Crystal record: USiO4 (I41/a)

This crystal was built from UGeO4 (I41/a) by replacing Ge by Si.

Structure relaxed by PBEsol in our DFT code. Relaxed separately: the machine-learned potential MACE-MPA-0.

Computing times, on virtual CPUs of a shared AMD EPYC server
Method | k-points | One run
PBEsol (our DFT code) | 7×7×7 | 69 s on 2 CPUs
r2SCAN (VASP) | 7×7×7 | not given
MVS (VASP) | 7×7×7 | not given
HISS (our DFT code) | 4×4×4 | 2.3 min on 8 CPUs
HSE06 (our DFT code) | 7×7×7 | 7.6 min on 16 CPUs
MACE-MPA-0 | n/a | under 1 s on 1 CPU
One run is the wall time to compute the 12-atom cell from scratch, at fixed geometry with those k-points, plus any analysis of its bands, orbitals and charges, which differs between methods.

PBEsol often misses the gap of magnetic compounds like this one. In compounds of U, Np and Pu the orbital moment opposes the spin and is usually the larger, so a spin moment doesn't compare with a measured moment. A false metallic state tends to favour parallel spins. Real UO2, for one, is an antiferromagnet, and NpO2 and PuO2 have no ordered moment. Spin-orbit coupling is strong in a 5f shell, and a method leaves it out unless its name or settings say otherwise. PBEsol: Without a Hubbard U, the 5f levels lie too near the Fermi level, and PBEsol's volumes for magnetic 5f compounds are typically 4 to 5% below the measured ones. The spins were started parallel, and another order may lie lower.

The crystal is tetragonal (I41/a). Its primitive cell in POSCAR format:
USiO4
1.0
-4.9435 0 0
0 4.9435 0
2.4717 -2.4717 -5.5083
O Si U
8 2 2
Direct
0.5787 0.4703 0.6546
0.2203 0.3259 0.1546
0.9343 0.8287 0.1546
0.0759 0.1843 0.6546
0.6741 0.0657 0.8454
0.8157 0.4213 0.3454
0.5297 0.9241 0.3454
0.1713 0.7797 0.8454
0 0 0
0.75 0.25 0.5
0.5 0.5 0
0.25 0.75 0.5

At 0 K, MACE-MPA-0 finds no imaginary vibration in a supercell of 48 atoms.

Property | Method and value
Formation energy (eV/atom) | PBEsol gives −2.946, MACE-MPA-0 gives −3.090
Spin moment per atom (μB) | PBEsol gives 0.33
Volume per atom (Å³) | PBEsol gives 11.22, MACE-MPA-0 gives 11.52
Bulk modulus (GPa) | MACE-MPA-0 gives 201

A sample of this composition has been made, with a cell that fits I41/amd (Strzelecki et al., 2021).